Relaxed structures: PdCoOSe

A uniaxial stress strained PdCoOSe along [0001]. Positive strain is tensile. Indices refer to the conventional cell of the ordered crystal (R3m). The atoms and the rest of the lattice relaxed, so that the only stress is the imposed one.

PdCoOSe (R3m), -1.5% uniaxial strain along [0001], relaxed in PBEsol (VASP):
{"group": "R3m", "cell": {"a": 3.125, "c": 19.472}, "sites": [["Co", "3a", 0, 0, 0.5104], ["O", "3a", 0, 0, 0.8896], ["Pd", "3a", 0, 0, 0.9902], ["Se", "3a", 0, 0, 0.1098]]}

PdCoOSe (R3m), -0.75% uniaxial strain along [0001], relaxed in PBEsol (VASP):
{"group": "R3m", "cell": {"a": 3.113, "c": 19.62}, "sites": [["Co", "3a", 0, 0, 0.5104], ["O", "3a", 0, 0, 0.8899], ["Pd", "3a", 0, 0, 0.9903], ["Se", "3a", 0, 0, 0.1095]]}

PdCoOSe (R3m), +0.75% uniaxial strain along [0001], relaxed in PBEsol (VASP):
{"group": "R3m", "cell": {"a": 3.091, "c": 19.917}, "sites": [["Co", "3a", 0, 0, 0.4896], ["O", "3a", 0, 0, 0.1094], ["Pd", "3a", 0, 0, 0.0098], ["Se", "3a", 0, 0, 0.8912]]}

PdCoOSe (R3m), +1.5% uniaxial strain along [0001], relaxed in PBEsol (VASP):
{"group": "R3m", "cell": {"a": 3.08, "c": 20.065}, "sites": [["Co", "3a", 0, 0, 0.4896], ["O", "3a", 0, 0, 0.1091], ["Pd", "3a", 0, 0, 0.0098], ["Se", "3a", 0, 0, 0.8915]]}

PdCoOSe (R3m), +1.5% uniaxial strain along [0001], other dimensions held, relaxed in PBEsol (VASP):
{"group": "R3m", "cell": {"a": 3.102, "c": 20.065}, "sites": [["Co", "3a", 0, 0, 0.5103], ["O", "3a", 0, 0, 0.8907], ["Pd", "3a", 0, 0, 0.9902], ["Se", "3a", 0, 0, 0.1089]]}
